Relaxed structures: RbAlO2

In RbAlO2, a fraction x of the Rb atoms was replaced by K. Every composition used one cell of 8 atoms with 2 of these sites, and the atoms and the lattice relaxed.

RbAlO2 (I-42d), relaxed in r2SCAN (our DFT code):
{"group": "I-42d", "cell": {"a": 5.603, "c": 7.878}, "sites": [["Al", "4b", 0, 0, 0.5], ["O", "8d", 0.0693, 0.25, 0.625], ["Rb", "4a", 0, 0, 0]]}

RbAlO2 (I-42d), relaxed in r2SCAN+D3(BJ) (our DFT code):
{"group": "I-42d", "cell": {"a": 5.584, "c": 7.83}, "sites": [["Al", "4b", 0, 0, 0.5], ["O", "8d", 0.0725, 0.25, 0.625], ["Rb", "4a", 0, 0, 0]]}

RbAlO2 (I-42d), relaxed in MS1 (VASP):
{"group": "I-42d", "cell": {"a": 5.633, "c": 7.952}, "sites": [["Al", "4b", 0, 0, 0.5], ["O", "8d", 0.0638, 0.25, 0.625], ["Rb", "4a", 0, 0, 0]]}

KRbAl2O4 (I-4), relaxed in PBEsol (our DFT code):
{"group": "I-4", "cell": {"a": 5.529, "c": 7.786}, "sites": [["Al", "2b", 0, 0, 0.5], ["Al", "2d", 0, 0.5, 0.75], ["K", "2a", 0, 0, 0], ["O", "8g", 0.0916, 0.2516, 0.6236], ["Rb", "2c", 0, 0.5, 0.25]]}

KRbAl2O4 (I-4), relaxed in r2SCAN+D3(BJ) (our DFT code):
{"group": "I-4", "cell": {"a": 5.523, "c": 7.735}, "sites": [["Al", "2b", 0, 0, 0.5], ["Al", "2d", 0, 0.5, 0.75], ["K", "2a", 0, 0, 0], ["O", "8g", 0.0877, 0.2515, 0.6237], ["Rb", "2c", 0, 0.5, 0.25]]}

KRbAl2O4 (I-4), relaxed in MS1 (VASP):
{"group": "I-4", "cell": {"a": 5.569, "c": 7.871}, "sites": [["Al", "2b", 0, 0, 0.5], ["Al", "2d", 0, 0.5, 0.75], ["K", "2a", 0, 0, 0], ["O", "8g", 0.0799, 0.2512, 0.624], ["Rb", "2c", 0, 0.5, 0.25]]}

KAlO2 (I-42d), relaxed in r2SCAN (our DFT code):
{"group": "I-42d", "cell": {"a": 5.467, "c": 7.685}, "sites": [["Al", "4b", 0, 0, 0.5], ["K", "4a", 0, 0, 0], ["O", "8d", 0.1004, 0.25, 0.625]]}

KAlO2 (I-42d), relaxed in PBEsol (our DFT code):
{"group": "I-42d", "cell": {"a": 5.457, "c": 7.697}, "sites": [["Al", "4b", 0, 0, 0.5], ["K", "4a", 0, 0, 0], ["O", "8d", 0.1056, 0.25, 0.625]]}

KAlO2 (I-42d), relaxed in r2SCAN+D3(BJ) (our DFT code):
{"group": "I-42d", "cell": {"a": 5.452, "c": 7.615}, "sites": [["Al", "4b", 0, 0, 0.5], ["K", "4a", 0, 0, 0], ["O", "8d", 0.1032, 0.25, 0.625]]}

KAlO2 (I-42d), relaxed in MS1 (VASP):
{"group": "I-42d", "cell": {"a": 5.495, "c": 7.774}, "sites": [["Al", "4b", 0, 0, 0.5], ["K", "4a", 0, 0, 0], ["O", "8d", 0.0956, 0.25, 0.625]]}
